Crystal record: CaZrIr (P4/nmm)

This crystal was built from CaHfIr (P4/nmm) by replacing Hf by Zr.

How was it computed?
The geometry is from r2SCAN (our DFT code, 500 eV cutoff) under symmetry constraints. Values from PBEsol (our DFT code) follow a separate relaxation.

Computing times, on virtual CPUs of a shared AMD EPYC server
Method | k-points | One run
r2SCAN (our DFT code) | 8×8×5 | 43 s on 1 CPU
PBEsol (our DFT code) | 8×8×5 | 24 s on 1 CPU
rSCAN (VASP) | 8×8×5 | not given
HSE06 (our DFT code) | 7×7×4 | 45 s on 4 CPUs
HSE03+SOC (our DFT code) | 7×7×4 | 2.5 min on 12 CPUs
One run is the wall time to compute the 6-atom cell from scratch, at fixed geometry with those k-points, plus any analysis of its bands, orbitals and charges, which differs between methods.

A machine-learned potential finds that this structure, once disturbed, distorts and gains at least 6 meV per atom. The plasma energy is the unscreened one, from the bands' slopes on the Fermi surface, which was sampled on a fine grid of its own, and not on the k-mesh. It is not the plasmon's energy, which is shifted by transitions between bands. Among metals that have been measured, Drude fits to optical data mostly come within 10% of such values for simple and noble metals. They are up to about 40% lower for transition metals and their compounds, and lower still for strongly correlated ones. The mean over directions is a root mean square, and can be far from the value in any one direction: here the values in the basal plane and along c differ by a factor of up to 2.0. Spin-orbit coupling can matter with Ir: in tests on metals with 5d elements, it lowered the plasma energy by 5% typically and 17% at most. The product ρλ of resistivity and mean free path follows from the Fermi surface alone, which was sampled on a fine grid of its own, and not on the k-mesh. It assumes one mean free path λ for all electrons, and gives neither ρ nor λ by itself. The smaller it is, the less resistivity a thin film's or wire's surfaces add. As a guide to real films it is rough: among metals that have been measured, fits to resistivity against thickness match it for some, and are larger for most, at times tenfold. The mean over directions is a harmonic one, and can be far from the value in any one direction: here the values in the basal plane and along c differ by a factor of up to 3.9. Spin-orbit coupling can matter with Ir: in tests on W and Pt, it raised ρλ by 10 to 25%.

Where are the atoms?
The crystal is tetragonal (P4/nmm). Its primitive cell in POSCAR format:
CaZrIr
1.0
4.5911 0 0
0 4.5911 0
0 0 7.0317
Ca Zr Ir
2 2 2
Direct
0.5 0 0.3704
0 0.5 0.6296
0 0 0
0.5 0.5 0
0.5 0 0.8078
0 0.5 0.1922

What does the calculation predict?
Property | r2SCAN | PBEsol
Formation energy (eV/atom) | −0.633 | −0.524
Volume per atom (Å³) | 24.70 | 24.05
Drude plasma energy (mean over directions), in eV | 3.35 | 3.47
Resistivity times mean free path, ρλ (mean over directions), in 10⁻¹⁶ Ω m² | 14.1 | 13.3

It has no band gap in r2SCAN. It has none in HSE06 or HSE03+SOC either.

What is known of its stability?
At 0 K, PBEsol finds no imaginary vibration at the zone centre, though the machine-learned potential PET-OMat-S finds it unstable, with imaginary vibration in a supercell of 48 atoms (down to 51i cm⁻¹).